Relaxed structures: Ag2Au

Superlattices of Ag2Au and Ag2Pt were built with (0001) interfaces. Each has n planes of Au and then n of Pt, and n was varied. Indices refer to the conventional cell of the ordered crystal (P-3m1). On the cubic axes of the simpler crystal in which Ag and Au aren't told apart, (0001) is of the type {111}. Each stands free: its atoms and lattice relaxed, so the two kinds of layer share one in-plane lattice. The two pure crystals are given unstrained, in the same structure.

Ag2Au (P-3m1), relaxed in LDA (Quantum ESPRESSO):
{"group": "P-3m1", "cell": {"a": 2.845, "c": 6.928}, "sites": [["Ag", "2d", "1/3", "2/3", 0.3355], ["Au", "1a", 0, 0, 0]]}

Ag4PtAu (P-3m1), 1 + 1 superlattice, relaxed in PBEsol (VASP):
{"group": "P-3m1", "cell": {"a": 2.833, "c": 14.041}, "sites": [["Ag", "2d", "1/3", "2/3", 0.3306], ["Ag", "2d", "1/3", "2/3", 0.8357], ["Au", "1b", 0, 0, 0.5], ["Pt", "1a", 0, 0, 0]]}

Ag4PtAu (P-3m1), 1 + 1 superlattice, relaxed in LDA (Quantum ESPRESSO):
{"group": "P-3m1", "cell": {"a": 2.804, "c": 13.905}, "sites": [["Ag", "2d", "1/3", "2/3", 0.3305], ["Ag", "2d", "1/3", "2/3", 0.8353], ["Au", "1b", 0, 0, 0.5], ["Pt", "1a", 0, 0, 0]]}

Ag4PtAu (P-3m1), 2 + 2 superlattice, relaxed in r2SCAN (VASP):
{"group": "P-3m1", "cell": {"a": 2.857, "c": 28.625}, "sites": [["Ag", "2d", "1/3", "2/3", 0.0414], ["Ag", "2d", "1/3", "2/3", 0.2886], ["Ag", "2d", "1/3", "2/3", 0.5414], ["Ag", "2d", "1/3", "2/3", 0.7945], ["Au", "2c", 0, 0, 0.3738], ["Pt", "2c", 0, 0, 0.1236]]}

Ag4PtAu (P-3m1), 2 + 2 superlattice, relaxed in PBEsol (VASP):
{"group": "P-3m1", "cell": {"a": 2.825, "c": 28.268}, "sites": [["Ag", "2d", "1/3", "2/3", 0.0414], ["Ag", "2d", "1/3", "2/3", 0.2889], ["Ag", "2d", "1/3", "2/3", 0.5414], ["Ag", "2d", "1/3", "2/3", 0.7942], ["Au", "2c", 0, 0, 0.3739], ["Pt", "2c", 0, 0, 0.1237]]}

Ag4PtAu (P-3m1), 3 + 3 superlattice, relaxed in r2SCAN (VASP):
{"group": "P-3m1", "cell": {"a": 2.856, "c": 42.949}, "sites": [["Ag", "2d", "1/3", "2/3", 0.11], ["Ag", "2d", "1/3", "2/3", 0.2747], ["Ag", "2d", "1/3", "2/3", 0.4433], ["Ag", "2d", "1/3", "2/3", 0.612], ["Ag", "2d", "1/3", "2/3", 0.7807], ["Ag", "2d", "1/3", "2/3", 0.9453], ["Au", "1b", 0, 0, 0.5], ["Au", "2c", 0, 0, 0.3315], ["Pt", "1a", 0, 0, 0], ["Pt", "2c", 0, 0, 0.1647]]}

Ag4PtAu (P-3m1), 3 + 3 superlattice, relaxed in PBEsol (VASP):
{"group": "P-3m1", "cell": {"a": 2.825, "c": 42.377}, "sites": [["Ag", "2d", "1/3", "2/3", 0.11], ["Ag", "2d", "1/3", "2/3", 0.275], ["Ag", "2d", "1/3", "2/3", 0.4434], ["Ag", "2d", "1/3", "2/3", 0.6119], ["Ag", "2d", "1/3", "2/3", 0.7804], ["Ag", "2d", "1/3", "2/3", 0.9452], ["Au", "1b", 0, 0, 0.5], ["Au", "2c", 0, 0, 0.3317], ["Pt", "1a", 0, 0, 0], ["Pt", "2c", 0, 0, 0.1648]]}

Ag4PtAu (P-3m1), 4 + 4 superlattice, relaxed in r2SCAN (VASP):
{"group": "P-3m1", "cell": {"a": 2.86, "c": 57.073}, "sites": [["Ag", "2d", "1/3", "2/3", 0.0208], ["Ag", "2d", "1/3", "2/3", 0.1443], ["Ag", "2d", "1/3", "2/3", 0.2679], ["Ag", "2d", "1/3", "2/3", 0.3943], ["Ag", "2d", "1/3", "2/3", 0.5208], ["Ag", "2d", "1/3", "2/3", 0.6472], ["Ag", "2d", "1/3", "2/3", 0.7737], ["Ag", "2d", "1/3", "2/3", 0.8972], ["Au", "2c", 0, 0, 0.3104], ["Au", "2c", 0, 0, 0.4368], ["Pt", "2c", 0, 0, 0.0618], ["Pt", "2c", 0, 0, 0.1853]]}

Ag4PtAu (P-3m1), 4 + 4 superlattice, relaxed in PBEsol (VASP):
{"group": "P-3m1", "cell": {"a": 2.829, "c": 56.361}, "sites": [["Ag", "2d", "1/3", "2/3", 0.0207], ["Ag", "2d", "1/3", "2/3", 0.1443], ["Ag", "2d", "1/3", "2/3", 0.2681], ["Ag", "2d", "1/3", "2/3", 0.3944], ["Ag", "2d", "1/3", "2/3", 0.5208], ["Ag", "2d", "1/3", "2/3", 0.6471], ["Ag", "2d", "1/3", "2/3", 0.7735], ["Ag", "2d", "1/3", "2/3", 0.8971], ["Au", "2c", 0, 0, 0.3105], ["Au", "2c", 0, 0, 0.4368], ["Pt", "2c", 0, 0, 0.0618], ["Pt", "2c", 0, 0, 0.1854]]}

Ag2Pt (P-3m1), relaxed in r2SCAN (VASP):
{"group": "P-3m1", "cell": {"a": 2.82, "c": 7.124}, "sites": [["Ag", "2d", "1/3", "2/3", 0.3321], ["Pt", "1a", 0, 0, 0]]}

Ag2Pt (P-3m1), relaxed in LDA (Quantum ESPRESSO):
{"group": "P-3m1", "cell": {"a": 2.769, "c": 6.964}, "sites": [["Ag", "2d", "1/3", "2/3", 0.3327], ["Pt", "1a", 0, 0, 0]]}
